Relaxed structures: In2Al3P4As

In In2Al3P4As, every P atom was replaced by N or Sb. Each began in the structure of In2Al3P4As, and the atoms and the lattice relaxed within its symmetry.

In2Al3P4As (R3m), relaxed in r2SCAN+rVV10 (VASP):
{"group": "R3m", "cell": {"a": 4.001, "c": 49.326}, "sites": [["Al", "3a", 0, 0, 0.1993], ["Al", "3a", 0, 0, 0.5954], ["Al", "3a", 0, 0, 0.8031], ["As", "3a", 0, 0, 0.6446], ["In", "3a", 0, 0, 0.4034], ["In", "3a", 0, 0, 0.9997], ["P", "3a", 0, 0, 0.0508], ["P", "3a", 0, 0, 0.2474], ["P", "3a", 0, 0, 0.4552], ["P", "3a", 0, 0, 0.8511]]}

In2Al3P4As (R3m), relaxed in BLYP (SIESTA):
{"group": "R3m", "cell": {"a": 4.127, "c": 50.852}, "sites": [["Al", "3a", 0, 0, 0.1994], ["Al", "3a", 0, 0, 0.5953], ["Al", "3a", 0, 0, 0.8033], ["As", "3a", 0, 0, 0.6446], ["In", "3a", 0, 0, 0.4034], ["In", "3a", 0, 0, 0.9994], ["P", "3a", 0, 0, 0.0509], ["P", "3a", 0, 0, 0.2472], ["P", "3a", 0, 0, 0.4554], ["P", "3a", 0, 0, 0.8512]]}

In2Al3N4As (R3m), unstable to distortion according to a learned potential, relaxed in PBEsol (our DFT code):
{"group": "R3m", "cell": {"a": 3.161, "c": 49.052}, "sites": [["Al", "3a", 0, 0, 0.1923], ["Al", "3a", 0, 0, 0.4231], ["Al", "3a", 0, 0, 0.8078], ["As", "3a", 0, 0, 0.3716], ["In", "3a", 0, 0, 0.5819], ["In", "3a", 0, 0, 0.9791], ["N", "3a", 0, 0, 0.1534], ["N", "3a", 0, 0, 0.5372], ["N", "3a", 0, 0, 0.7689], ["N", "3a", 0, 0, 0.9348]]}

In2Al3N4As (R3m), unstable to distortion according to a learned potential, relaxed in HSE06 (our DFT code):
{"group": "R3m", "cell": {"a": 3.156, "c": 49.984}, "sites": [["Al", "3a", 0, 0, 0.1916], ["Al", "3a", 0, 0, 0.5751], ["Al", "3a", 0, 0, 0.8082], ["As", "3a", 0, 0, 0.6255], ["In", "3a", 0, 0, 0.024], ["In", "3a", 0, 0, 0.4196], ["N", "3a", 0, 0, 0.0672], ["N", "3a", 0, 0, 0.2295], ["N", "3a", 0, 0, 0.4632], ["N", "3a", 0, 0, 0.8461]]}

In2Al3N4As (R3m), unstable to distortion according to a learned potential, relaxed in BLYP (SIESTA):
{"group": "R3m", "cell": {"a": 3.242, "c": 53.426}, "sites": [["Al", "3a", 0, 0, 0.1903], ["Al", "3a", 0, 0, 0.5714], ["Al", "3a", 0, 0, 0.8093], ["As", "3a", 0, 0, 0.6195], ["In", "3a", 0, 0, 0.0284], ["In", "3a", 0, 0, 0.4229], ["N", "3a", 0, 0, 0.0712], ["N", "3a", 0, 0, 0.2264], ["N", "3a", 0, 0, 0.4652], ["N", "3a", 0, 0, 0.8455]]}

In2Al3Sb4As (R3m), relaxed in r2SCAN (our DFT code):
{"group": "R3m", "cell": {"a": 4.413, "c": 53.962}, "sites": [["Al", "3a", 0, 0, 0.2015], ["Al", "3a", 0, 0, 0.6006], ["Al", "3a", 0, 0, 0.8024], ["As", "3a", 0, 0, 0.6461], ["In", "3a", 0, 0, 0.4007], ["In", "3a", 0, 0, 0.9951], ["Sb", "3a", 0, 0, 0.0474], ["Sb", "3a", 0, 0, 0.2511], ["Sb", "3a", 0, 0, 0.4531], ["Sb", "3a", 0, 0, 0.852]]}

In2Al3Sb4As (R3m), relaxed in PBEsol (our DFT code):
{"group": "R3m", "cell": {"a": 4.398, "c": 53.72}, "sites": [["Al", "3a", 0, 0, 0.2015], ["Al", "3a", 0, 0, 0.6006], ["Al", "3a", 0, 0, 0.8023], ["As", "3a", 0, 0, 0.6463], ["In", "3a", 0, 0, 0.4007], ["In", "3a", 0, 0, 0.995], ["Sb", "3a", 0, 0, 0.0474], ["Sb", "3a", 0, 0, 0.2511], ["Sb", "3a", 0, 0, 0.4531], ["Sb", "3a", 0, 0, 0.852]]}

In2Al3Sb4As (R3m), relaxed in r2SCAN+rVV10 (VASP):
{"group": "R3m", "cell": {"a": 4.401, "c": 53.815}, "sites": [["Al", "3a", 0, 0, 0.2015], ["Al", "3a", 0, 0, 0.6007], ["Al", "3a", 0, 0, 0.8023], ["As", "3a", 0, 0, 0.6462], ["In", "3a", 0, 0, 0.4007], ["In", "3a", 0, 0, 0.9951], ["Sb", "3a", 0, 0, 0.0474], ["Sb", "3a", 0, 0, 0.2512], ["Sb", "3a", 0, 0, 0.453], ["Sb", "3a", 0, 0, 0.852]]}

In2Al3Sb4As (R3m), relaxed in HSE06 (our DFT code):
{"group": "R3m", "cell": {"a": 4.408, "c": 53.901}, "sites": [["Al", "3a", 0, 0, 0.1976], ["Al", "3a", 0, 0, 0.3995], ["Al", "3a", 0, 0, 0.7985], ["As", "3a", 0, 0, 0.3539], ["In", "3a", 0, 0, 0.0049], ["In", "3a", 0, 0, 0.5993], ["Sb", "3a", 0, 0, 0.148], ["Sb", "3a", 0, 0, 0.5469], ["Sb", "3a", 0, 0, 0.7489], ["Sb", "3a", 0, 0, 0.9525]]}

In2Al3Sb4As (R3m), relaxed in BLYP (SIESTA):
{"group": "R3m", "cell": {"a": 4.557, "c": 55.767}, "sites": [["Al", "3a", 0, 0, 0.1973], ["Al", "3a", 0, 0, 0.3997], ["Al", "3a", 0, 0, 0.7984], ["As", "3a", 0, 0, 0.3543], ["In", "3a", 0, 0, 0.0051], ["In", "3a", 0, 0, 0.5991], ["Sb", "3a", 0, 0, 0.1479], ["Sb", "3a", 0, 0, 0.5466], ["Sb", "3a", 0, 0, 0.7491], ["Sb", "3a", 0, 0, 0.9525]]}
